Cubic ZrAuIn from first principles

ZrAuIn was modelled from ZrAuIn (F-43m) by rearranging the Zr and In atoms into a pattern of space group P-43m.

VASP relaxed the cell in r2SCAN, with PBE PAW potentials (Zr_sv, In_d, Au), a 450 eV cutoff, Gaussian smearing of 0.1 eV. That geometry also served for optB86b-vdW (VASP). A copy was also relaxed with PBEsol (Quantum ESPRESSO) and the machine-learned potential PET-OMAD-S.

Computing times, on virtual CPUs of a shared Intel Xeon server
Method | k-points | One run
r2SCAN (VASP) | 5×5×5 | not given
r2SCAN (GPAW) | 5×5×5 | 8.7 min on 8 CPUs
PBEsol (Quantum ESPRESSO) | 5×5×5 | not given
optB86b-vdW (VASP) | 5×5×5 | not given
SCAN (VASP) | 5×5×5 | not given
HSE06 (VASP) | 3×3×3 | not given
HSEsol (VASP) | 3×3×3 | not given
PET-OMAD-S | n/a | under 1 s on 1 CPU
One run is the wall time to compute the 12-atom cell from scratch, at fixed geometry with those k-points, plus any analysis of its bands, orbitals and charges, which differs between methods.

The density of states is a broadened average over interpolated bands, and can be 20% or more from the value at the Fermi level itself.

data_ZrAuIn
_symmetry_space_group_name_H-M 'P-43m'
_symmetry_Int_Tables_number 215
_cell_length_a 6.567
_cell_length_b 6.567
_cell_length_c 6.567
_cell_angle_alpha 90
_cell_angle_beta 90
_cell_angle_gamma 90
loop_
_atom_site_label
_atom_site_fract_x
_atom_site_fract_y
_atom_site_fract_z
Zr1 0 0 0.5
In1 0.5 0.5 0.5
In2 0 0.5 0.5
Zr2 0 0 0
Au1 0.2408 0.2408 0.7592

At 0 K, PET-OMAD-S finds no imaginary vibration at the zone centre. In r2SCAN another ordering, of space group F-43m, lies 293 meV/atom lower.

Method | Formation energy (eV/atom) | Volume per atom (Å³) | Bulk modulus (GPa) | Density of states within 0.4 eV of E_F (states/eV per atom)
r2SCAN | −0.331 | 23.60 | n/a | 0.73
PBEsol | −0.251 | 22.90 | n/a | 0.81
PET-OMAD-S | −0.282 | 22.99 | 95 | n/a
optB86b-vdW | n/a | n/a | n/a | 0.83

It has no band gap in r2SCAN, and the states at the Fermi level are mainly Zr d.